Relaxed structures: Sn2Si3C4Ge

One point defect at a time was put into Sn2Si3C4Ge: Ge-on-C antisite (site 3 of 4); Kr interstitial. The perfect cell has 30 atoms. Its lattice was held, and the atoms relaxed.

A neutral Ge-on-C antisite (site 3 of 4) in Sn2Si3C4Ge (Cm), 30-atom cell, relaxed in r2SCAN:
30
Lattice="-5.1325 -2.9632 0.0033 0.0035 -5.9326 0.0016 1.704 0.9838 14.2927" pbc="T T T"
Si 0.002 -3.963 0.453
Si -3.427 -3.949 0.454
Si -1.704 -0.984 0.466
Ge 0 -3.997 2.785
Ge -3.457 -3.934 2.786
Ge -1.677 -0.968 2.794
Si -1.759 -4.915 3.862
Si 0 -2.035 3.86
Si -3.377 -1.95 3.861
C -1.766 -4.911 5.704
C 0 -2.043 5.703
C -3.371 -1.946 5.704
Sn -0.004 -0.002 6.288
Sn -3.422 -5.933 6.589
Sn -1.713 -2.966 6.587
Ge -0.004 -0.002 8.746
C -3.423 -5.934 8.822
C -1.714 -2.967 8.82
Si -3.211 -4.081 9.415
Si -0.003 -3.71 9.414
Si -1.928 -1.113 9.414
C -3.385 -3.981 11.263
C -0.004 -3.91 11.262
C -1.754 -1.013 11.262
Sn -1.689 -4.96 12.049
Sn -3.452 -1.993 12.039
Sn -0.004 -1.952 12.048
C -1.704 -4.953 14.249
C -0.006 -1.969 14.248
C 1.693 0.978 14.227

A neutral Ge-on-C antisite (site 3 of 4) in Sn2Si3C4Ge (Cm), 30-atom cell, relaxed in PBEsol:
30
Lattice="-5.0967 -2.9426 -0.0029 -0.0015 -5.8826 -0.0015 1.7051 0.9844 14.3546" pbc="T T T"
Si -3.405 -3.918 0.417
Si -0.001 -3.93 0.418
Si -1.692 -0.977 0.429
Ge 0 -3.981 2.761
Ge -3.449 -3.892 2.759
Ge -1.646 -0.95 2.769
Si -1.764 -4.863 3.904
Si 0.002 -2.036 3.905
Si -3.332 -1.924 3.904
C -1.761 -4.865 5.738
C 0.002 -2.033 5.739
C -3.335 -1.926 5.738
Sn 0.001 0.001 6.323
Sn -3.397 -5.883 6.646
Sn -1.698 -2.94 6.647
Ge 0.006 0.003 8.788
C -3.394 -5.881 8.858
C -1.695 -2.939 8.86
Si -3.172 -4.049 9.455
Si 0.003 -3.662 9.456
Si -1.914 -1.105 9.456
C -3.353 -3.945 11.3
C 0.002 -3.871 11.301
C -1.732 -1 11.3
Sn -1.668 -4.915 12.097
Sn -3.419 -1.974 12.085
Sn 0.005 -1.927 12.098
C -1.685 -4.904 14.3
C -3.4 -1.963 14.276
C 0.006 -1.947 14.301

A neutral Kr interstitial in Sn2Si3C4Ge (Cm), 30-atom cell, relaxed in r2SCAN:
31
Lattice="-5.1325 -2.9632 0.0033 0.0035 -5.9326 0.0016 1.704 0.9838 14.2927" pbc="T T T"
Si -3.168 -2.403 0.174
Si -1.055 -1.128 0.171
Si -0.59 -4.477 0.632
Kr -3.662 -5.178 1.313
Ge -2.759 -2.587 2.518
Ge -1.11 -0.754 2.626
Ge -0.688 -3.951 2.962
Si -2.471 -5.306 4.113
Si 0.375 -1.905 4.058
Si -3.784 -7.408 4.203
C -0.135 -2.039 5.824
C -3.642 -7.942 5.927
C -1.932 -5.059 5.857
Sn -1.88 -3.037 6.521
Sn -0.197 -6.009 6.636
Sn -3.612 -5.977 6.781
C -1.759 -3.005 8.718
C -0.05 -0.032 8.795
C -3.474 -5.951 8.879
Si -3.438 -3.98 9.346
Si -0.06 -3.974 9.331
Si -1.733 -1.031 9.297
C -0.031 -3.947 11.146
C -1.699 -1.026 11.089
C -3.39 -3.963 11.19
Sn -3.42 -7.878 11.832
Sn 0.019 -1.97 11.937
Sn -1.672 -5 11.95
C -0.936 -5.798 13.709
C -3.173 -1.905 13.965
C 0.321 -2.084 14.097

A neutral Kr interstitial in Sn2Si3C4Ge (Cm), 30-atom cell, relaxed in PBEsol:
31
Lattice="-5.0967 -2.9426 -0.0029 -0.0015 -5.8826 -0.0015 1.7051 0.9844 14.3546" pbc="T T T"
Si -1.047 -1.212 0.148
Si -3.178 -2.424 0.157
Si -0.687 -4.552 0.658
Kr -3.667 -5.217 1.342
Ge -2.834 -2.622 2.517
Ge -1.123 -0.764 2.589
Ge -0.671 -3.867 2.97
Si -2.391 -5.195 4.123
Si 0.409 -1.812 4.079
Si -3.715 -7.281 4.215
C -0.104 -1.974 5.844
C -3.586 -7.831 5.938
C -1.886 -4.974 5.881
Sn -1.834 -2.968 6.559
Sn -0.165 -5.913 6.676
Sn -3.56 -5.882 6.811
C -1.731 -2.964 8.757
C -0.028 -0.016 8.837
C -3.435 -5.892 8.912
Si -1.707 -1.012 9.332
Si -3.403 -3.937 9.38
Si -0.047 -3.932 9.362
C -1.677 -1.011 11.132
C -3.362 -3.933 11.229
C -0.027 -3.914 11.181
Sn -3.395 -7.813 11.878
Sn -1.657 -4.952 12.003
Sn 0.02 -1.959 11.989
C -0.938 -5.753 13.77
C -3.154 -1.944 14.007
C 0.293 -2.128 14.152
